Relaxed structures: LiBiGe2O6

Hydrostatic pressure was applied to LiBiGe2O6. The atoms and the lattice relaxed at each pressure.

LiBiGe2O6 (P4/mmm), at 3 GPa, relaxed in PBE:
{"group": "P4/mmm", "cell": {"a": 3.752, "c": 7.633}, "sites": [["Bi", "1a", 0, 0, 0], ["Ge", "2h", 0.5, 0.5, 0.263], ["Li", "1b", 0, 0, 0.5], ["O", "1c", 0.5, 0.5, 0], ["O", "1d", 0.5, 0.5, 0.5], ["O", "4i", 0, 0.5, 0.236]]}

LiBiGe2O6 (P4/mmm), at 6 GPa, relaxed in PBE:
{"group": "P4/mmm", "cell": {"a": 3.733, "c": 7.594}, "sites": [["Bi", "1a", 0, 0, 0], ["Ge", "2h", 0.5, 0.5, 0.263], ["Li", "1b", 0, 0, 0.5], ["O", "1c", 0.5, 0.5, 0], ["O", "1d", 0.5, 0.5, 0.5], ["O", "4i", 0, 0.5, 0.2365]]}

LiBiGe2O6 (P4/mmm), at 9 GPa, relaxed in PBE:
{"group": "P4/mmm", "cell": {"a": 3.715, "c": 7.557}, "sites": [["Bi", "1a", 0, 0, 0], ["Ge", "2h", 0.5, 0.5, 0.2631], ["Li", "1b", 0, 0, 0.5], ["O", "1c", 0.5, 0.5, 0], ["O", "1d", 0.5, 0.5, 0.5], ["O", "4i", 0, 0.5, 0.237]]}

LiBiGe2O6 (P4/mmm), at 12 GPa, relaxed in PBE:
{"group": "P4/mmm", "cell": {"a": 3.699, "c": 7.522}, "sites": [["Bi", "1a", 0, 0, 0], ["Ge", "2h", 0.5, 0.5, 0.2631], ["Li", "1b", 0, 0, 0.5], ["O", "1c", 0.5, 0.5, 0], ["O", "1d", 0.5, 0.5, 0.5], ["O", "4i", 0, 0.5, 0.2375]]}
